Computed properties of Co2Ni2SiGe3 (Pm)

The starting structure is that of NiGe (Pnma), with 1/2 of the Ni replaced by Co and 1/4 of the Ge replaced by Si in one ordered arrangement.

VASP relaxed the cell in PBEsol, with PBE PAW potentials (Si, Co, Ni, Ge_d), a 500 eV cutoff, Gaussian smearing of 0.1 eV. A copy was also relaxed with the machine-learned potential MACE-MPA-0.

Computing times, on virtual CPUs of a shared server
Method | k-points | One run
PBEsol (VASP) | 7×11×6 | 2.5 min on 6 CPUs
r2SCAN (VASP) | 7×11×6 | 14 min on 4 CPUs
MACE-MPA-0 | n/a | under 1 s on 1 CPU
One run is the wall time to compute the 8-atom cell from scratch, at fixed geometry with those k-points, plus any analysis of its bands, orbitals and charges, which differs between methods.

The density of states is a broadened average over interpolated bands, and can be 20% or more from the value at the Fermi level itself. The properties listed below are for a state with no moment on Co or Ni. The k-mesh alone can make changes of about 3% in the density of states, so its trend here is hardly resolved.

The crystal is monoclinic (Pm). Its primitive cell in POSCAR format:
Co2Ni2SiGe3
1.0
0 5.2796 0
3.253 0 0
0 -0.022 -5.8596
Si Co Ni Ge
1 2 2 3
Direct
0.18 0 0.4247
0.0066 0 0.8029
0.0024 0.5 0.2005
0.5014 0 0.6862
0.486 0.5 0.3107
0.7007 0 0.0805
0.3034 0.5 0.9204
0.8194 0.5 0.574

Method | Formation energy (eV/atom) | Volume per atom (Å³) | Bulk modulus (GPa) | Density of states at E_F (states/eV per atom)
PBEsol | −0.410 | 12.58 | n/a | 0.39
MACE-MPA-0 | −0.333 | 13.06 | 149 | n/a

It has no band gap in PBEsol, and the states at the Fermi level are mainly Co d and Ni d.

At 0 K, MACE-MPA-0 finds no imaginary vibration in a supercell of 32 atoms.